Relaxed structures: Fe3Ga2

Films of Fe3Ga2 with (11-20) faces were cut to different thicknesses. Each has the bulk's composition, and bare surfaces. Indices refer to the conventional cell of the ordered crystal (R-3m). On the cubic axes of the simpler crystal in which Fe and Ga aren't told apart, (11-20) is of the type {110}. The in-plane lattice was held at the bulk's, and all atoms relaxed.

Fe3Ga2 (R-3m), spin-polarized, relaxed in PBEsol:
{"group": "R-3m", "cell": {"a": 4.04, "c": 12.771}, "sites": [["Fe", "3a", 0, 0, 0], ["Fe", "6c", 0, 0, 0.191], ["Ga", "6c", 0, 0, 0.3986]]}

The (11-20) surface of Fe3Ga2 (R-3m), 4.0 Å film, spin-polarized, relaxed in PBEsol:
10
Lattice="6.3153 0.0014 0 -1.1471 4.7164 0 0 0 15.0196" pbc="T T F"
Ga 0.439 1.614 6.131
Ga 4.73 3.104 6.131
Fe 4.41 0.456 6.586
Fe 0.758 4.262 6.586
Fe 2.584 2.359 6.976
Fe 0 0 8.044
Fe 4.489 1.905 8.434
Fe 0.679 2.813 8.434
Ga 2.146 0.745 8.889
Ga 3.023 3.973 8.889

The (11-20) surface of Fe3Ga2 (R-3m), 6.1 Å film, spin-polarized, relaxed in PBEsol:
15
Lattice="6.3153 0.0014 0 -1.1471 4.7164 0 0 0 17.0392" pbc="T T F"
Ga 0.341 1.438 6.369
Ga 4.827 3.28 6.369
Fe 4.249 0.544 6.539
Fe 0.92 4.174 6.539
Fe 2.584 2.359 6.569
Fe 0 0 8.52
Ga 2.265 0.941 8.52
Fe 4.675 1.808 8.52
Fe 0.494 2.91 8.52
Ga 2.903 3.777 8.52
Fe 4.249 0.544 10.5
Fe 2.584 2.359 10.47
Fe 0.92 4.174 10.5
Ga 0.341 1.438 10.67
Ga 4.827 3.28 10.67

The (11-20) surface of Fe3Ga2 (R-3m), 8.1 Å film, spin-polarized, relaxed in PBEsol:
20
Lattice="6.3153 0.0014 0 -1.1471 4.7164 0 0 0 19.0587" pbc="T T F"
Ga 0.354 1.461 6.326
Ga 4.814 3.257 6.326
Fe 4.261 0.523 6.567
Fe 2.584 2.359 6.584
Fe 0.907 4.194 6.567
Fe 0 0 8.418
Fe 4.673 1.814 8.502
Fe 0.496 2.904 8.502
Ga 2.291 0.97 8.579
Ga 2.878 3.748 8.579
Ga 0.293 1.389 10.48
Ga 4.875 3.329 10.48
Fe 4.227 0.546 10.557
Fe 2.584 2.359 10.64
Fe 0.941 4.171 10.557
Fe 0 0 12.475
Fe 4.639 1.837 12.492
Fe 0.53 2.881 12.492
Ga 2.23 0.898 12.732
Ga 2.938 3.819 12.732
